Relaxed structures: GeBiSbTe4

In a sheet of GeBiSbTe4, every Te atom was replaced by S or Se. Each began in the structure of GeBiSbTe4, and the atoms and the in-plane lattice relaxed within its symmetry.

A sheet of GeBiSbS4, relaxed in PBE:
7
Lattice="3.922 0 0 -1.961 3.3965 0 0 0 22.9064" pbc="T T F"
S 0 0 6.317
Ge 1.961 1.132 7.453
S 0 2.264 9.771
Sb 0 0 11.229
S 1.961 1.132 13.044
Bi 0 2.264 14.986
S 0 0 16.496

A sheet of GeBiSbSe4, relaxed in PBE:
7
Lattice="4.0618 0 0 -2.0309 3.5176 0 0 0 23.4137" pbc="T T F"
Se 0 0 6.35
Ge 2.031 1.173 7.604
Se 0 2.345 9.89
Sb 0 0 11.463
Se 2.031 1.173 13.354
Bi 0 2.345 15.37
Se 0 0 16.995
